Computed properties of TlBr2I (P63/mmc)

The starting structure is a calculated one from the Alexandria database (agm005594656).

We optimised the atoms and lattice with plane-wave HSE06 in VASP, keeping the symmetry. For comparison we relaxed it with r2SCAN (VASP) and the machine-learned potential SevenNet-l3i5.

Computing times, on virtual CPUs of a shared Intel Xeon server
Method | k-points | One run
HSE06 (VASP) | 3×3×1 | not given
r2SCAN (VASP) | 6×6×2 | not given
rSCAN (GPAW) | 6×6×2 | 5.4 min on 2 CPUs
MVS (VASP) | 6×6×2 | not given
M05 (VASP) | 4×4×1 | not given
SevenNet-l3i5 | n/a | under 1 s on 1 CPU
One run is the wall time to compute the 8-atom cell from scratch, at fixed geometry with those k-points, plus any analysis of its bands, orbitals and charges, which differs between methods. Semilocal runs correct the energies, forces and stresses of HSE06 (VASP) for a coarse k-mesh, and a single run's time leaves them out.

Spin-orbit coupling is left out of the properties listed below, though the crystal holds I and Tl. The formation energy's elemental references include the Br2 molecule and the I2 molecule. The HSE06 k-mesh is coarse, which can put its gap about 0.1 eV off.

The crystal is hexagonal (P63/mmc). Its primitive cell in fractional coordinates:
a, b, c = 5.348, 5.348, 16.565 Å; α, β, γ = 90°, 90°, 120°
Br 0.3333 0.6667 0.0871
Br 0.6667 0.3333 0.9129
Br 0.6667 0.3333 0.5871
Br 0.3333 0.6667 0.4129
I 0.3333 0.6667 0.25
I 0.6667 0.3333 0.75
Tl 0 0 0
Tl 0 0 0.5

Tl has 6 Br at 3.41 Å.

At 0 K, HSE06 finds almost no stiffness against one strain.

Property | HSE06 | r2SCAN | SevenNet-l3i5
Band gap (eV) | 2.81 | 1.95 | n/a
Formation energy (eV/atom) | −0.590 | −0.652 | −0.594
Volume per atom (Å³) | 51.29 | 49.53 | 50.32
Harmonic-mean electron mass (m_e) | n/a | 0.853 | n/a
Harmonic-mean hole mass (m_e) | n/a | 1.78 | n/a
Highest TO phonon at Γ (cm⁻¹) | n/a | n/a | 189

In HSE06 the gap is indirect; the valence edge is mainly Br p and I p. M05 typically makes a semiconductor's gap 0.8 eV too wide. The hybrid M05 in the program VASP disagrees on the band gap, giving 3.90 eV. Local-orbital optB88-vdW in the program SIESTA has no result, as it relaxes the parent to another structure.